Computed properties of Ba2Li2CS (P-6m2)

This crystal was modelled from Ba2Ag2CS (P-6m2; itself made from BaAgSb by substitution) by replacing Ag by Li.

Method
The geometry is from r2SCAN (VASP, 520 eV cutoff) under symmetry constraints. Single-point runs followed with WC (GPAW). Values from PBEsol (Quantum ESPRESSO) and the machine-learned potential PET-MAD-S 1.6 follow a separate relaxation.

Computing times, on virtual CPUs of a shared Intel Xeon server
Method | k-points | One run
r2SCAN (VASP) | 12×12×5 | not given
r2SCAN (GPAW) | 12×12×5 | 3.9 min on 2 CPUs
PBEsol (Quantum ESPRESSO) | 12×12×5 | not given
WC (GPAW) | 12×12×5 | 71 s on 2 CPUs
r2SCAN+rVV10 (VASP) | 12×12×5 | not given
PET-MAD-S 1.6 | n/a | under 1 s on 1 CPU
One run is the wall time to compute the 6-atom cell from scratch, at fixed geometry with those k-points, plus any analysis of its bands, orbitals and charges, which differs between methods.

The formation energy's elemental references include diamond-cubic C and the S8 molecule.

Structure
data_Ba2Li2CS
_symmetry_space_group_name_H-M 'P-6m2'
_symmetry_Int_Tables_number 187
_cell_length_a 4.174
_cell_length_b 4.174
_cell_length_c 8.725
_cell_angle_alpha 90
_cell_angle_beta 90
_cell_angle_gamma 120
loop_
_atom_site_label
_atom_site_fract_x
_atom_site_fract_y
_atom_site_fract_z
C1 0.6667 0.3333 0
S1 0.3333 0.6667 0.5
Li1 0.6667 0.3333 0.5
Li2 0.3333 0.6667 0
Ba1 0 0 0.207

Stability
At 0 K, PET-MAD-S 1.6 finds no imaginary vibration in a supercell of 24 atoms.

Properties
Band gap (eV): r2SCAN gives 0.70, PBEsol gives 0.43, WC gives 0.41
Formation energy (eV/atom): r2SCAN gives −0.544, PBEsol gives −0.407, PET-MAD-S 1.6 gives −0.527
Volume per atom (Å³): r2SCAN gives 21.93, PBEsol gives 21.19, PET-MAD-S 1.6 gives 21.83
Bulk modulus (GPa): PET-MAD-S 1.6 gives 40
Harmonic-mean electron mass (m_e): r2SCAN gives 0.357

In r2SCAN the gap is indirect; the valence edge is mainly C p; the conduction edge is mainly Ba d.